Relaxed structures: SiO2

Films of SiO2 with (0001) faces were cut to different thicknesses. Each has the bulk's composition, and bare surfaces. The in-plane lattice was held at the bulk's, and all atoms relaxed.

The (0001) surface of SiO2 (P3121), 5.5 Å film, relaxed in PBE (GPAW):
9
Lattice="5.0227 0 0 -2.5114 4.3498 0 0 0 18.1086" pbc="T T F"
O 2.942 2.613 6.701
Si 1.672 2.511 7.554
O 0.633 3.702 7.903
O 1.202 1.169 8.399
Si 2.171 0 9.054
O -1.31 3.18 9.71
O 3.144 0.648 10.206
Si -0.839 1.839 10.555
O 0.431 1.737 11.407

The (0001) surface of SiO2 (P3121), 7.4 Å film, relaxed in PBE (GPAW):
12
Lattice="5.0227 0 0 -2.5114 4.3498 0 0 0 19.9479" pbc="T T F"
O 3.109 2.526 6.63
Si 1.883 2.385 7.537
O 0.841 3.555 7.952
O 1.442 1.052 8.399
Si -0.183 4.183 9.054
O -1.215 3.051 9.667
O 3.25 0.473 10.281
Si 3.714 1.933 10.894
O 0.19 1.775 11.548
O 2.658 2.506 11.996
Si 1.124 2.823 12.411
O 0.633 3.956 13.318

The (0001) surface of SiO2 (P3121), 9.2 Å film, relaxed in PBE (GPAW):
15
Lattice="5.0227 0 0 -2.5114 4.3498 0 0 0 21.7872" pbc="T T F"
O 3.166 2.691 6.663
Si 1.921 2.541 7.545
O 0.886 3.714 7.963
O 1.47 1.198 8.382
Si 2.376 0.005 9.06
O -1.153 3.233 9.712
O 3.273 0.667 10.279
Si -1.202 2.081 10.894
O 0.297 1.849 11.508
O 2.799 2.615 12.075
Si 1.319 2.295 12.727
O 0.739 3.676 13.406
O 1.363 1.09 13.824
Si -0.65 3.957 14.242
O -1.402 2.954 15.124
